Relaxed structures: Hf3ZrN4

Films of Hf3ZrN4 with (11-20) faces were cut to different thicknesses. Each has the bulk's composition, and bare surfaces. Indices refer to the conventional cell of the ordered crystal (R-3m). On the cubic axes of the simpler crystal in which Zr and Hf aren't told apart, (11-20) is of the type {110}. The in-plane lattice was held at the bulk's, and all atoms relaxed.

The (11-20) surface of Hf3ZrN4 (R-3m), 4.8 Å film, relaxed in PBE (Quantum ESPRESSO):
24
Lattice="10.7096 -0.0003 0 -0.9666 5.4887 0 0 0 16.2138" pbc="T T F"
Zr 5.355 0 6.607
N 9.278 0.72 6.597
Hf 2.445 1.422 6.574
N 6.387 2.106 6.559
Hf -0.483 2.744 6.57
N 3.356 3.383 6.559
Hf 7.298 4.066 6.574
N 0.465 4.768 6.597
Hf 0 0 8.107
N 3.833 0.697 8.107
Hf 7.799 1.347 8.107
N 0.98 2.061 8.107
Zr 4.871 2.744 8.107
N 8.763 3.428 8.107
Hf 1.944 4.141 8.107
N 5.91 4.791 8.107
Zr 5.355 0 9.607
N 9.278 0.72 9.617
Hf 2.445 1.422 9.64
Hf -0.483 2.744 9.644
Hf 7.298 4.066 9.64
N 0.465 4.768 9.617
N 6.387 2.106 9.654
N 3.356 3.383 9.654

The (11-20) surface of Hf3ZrN4 (R-3m), 6.4 Å film, relaxed in PBE (Quantum ESPRESSO):
32
Lattice="10.7096 -0.0003 0 -0.9666 5.4887 0 0 0 17.8207" pbc="T T F"
Zr 5.355 0 6.605
N 9.268 0.698 6.592
Hf 2.412 1.408 6.594
N 6.37 2.088 6.572
Hf -0.483 2.744 6.556
N 3.373 3.4 6.572
Hf 7.331 4.08 6.594
N 0.475 4.791 6.592
N 3.827 0.691 8.034
Hf 7.792 1.361 8.04
Hf 1.951 4.127 8.04
N 5.916 4.797 8.034
Hf 0 0 8.06
N 0.966 2.062 8.063
Zr 4.871 2.744 8.073
N 8.777 3.426 8.063
Zr 5.355 0 9.747
N 9.261 0.682 9.758
Hf 2.434 1.383 9.781
N 6.4 2.053 9.786
Hf -0.483 2.744 9.761
N 3.343 3.435 9.786
Hf 7.309 4.105 9.781
N 0.482 4.807 9.758
N 3.856 0.656 11.248
Hf 7.814 1.336 11.227
N 0.959 2.046 11.229
Zr 4.871 2.744 11.216
N 8.784 3.442 11.229
Hf 1.929 4.153 11.227
N 5.887 4.833 11.248
Hf 0 0 11.264

The (11-20) surface of Hf3ZrN4 (R-3m), 8.0 Å film, relaxed in PBE (Quantum ESPRESSO):
40
Lattice="10.7096 -0.0003 0 -0.9666 5.4887 0 0 0 19.4276" pbc="T T F"
Hf -0.483 2.744 6.462
N 9.28 0.716 6.627
Hf 2.373 1.466 6.576
N 6.387 2.095 6.577
N 3.356 3.393 6.577
Hf 7.37 4.022 6.576
N 0.463 4.773 6.627
Zr 5.355 0 6.651
Hf 0 0 8.01
N 3.835 0.693 8.033
Hf 7.802 1.34 8.012
Zr 4.871 2.744 8.009
Hf 1.941 4.149 8.012
N 5.908 4.795 8.033
N 0.973 2.064 8.094
N 8.77 3.425 8.094
Zr 5.355 0 9.714
N 9.268 0.678 9.714
Hf 2.45 1.382 9.714
N 6.396 2.06 9.714
Hf -0.483 2.744 9.714
N 3.347 3.429 9.714
Hf 7.293 4.107 9.714
N 0.475 4.811 9.714
N 0.973 2.064 11.333
N 8.77 3.425 11.333
Hf 0 0 11.418
N 3.835 0.693 11.394
Hf 7.802 1.34 11.416
Zr 4.871 2.744 11.418
Hf 1.941 4.149 11.416
N 5.908 4.795 11.394
Zr 5.355 0 12.777
N 9.28 0.716 12.8
N 0.463 4.773 12.8
Hf 2.373 1.466 12.852
N 6.387 2.095 12.851
N 3.356 3.393 12.851
Hf 7.37 4.022 12.852
Hf -0.483 2.744 12.966
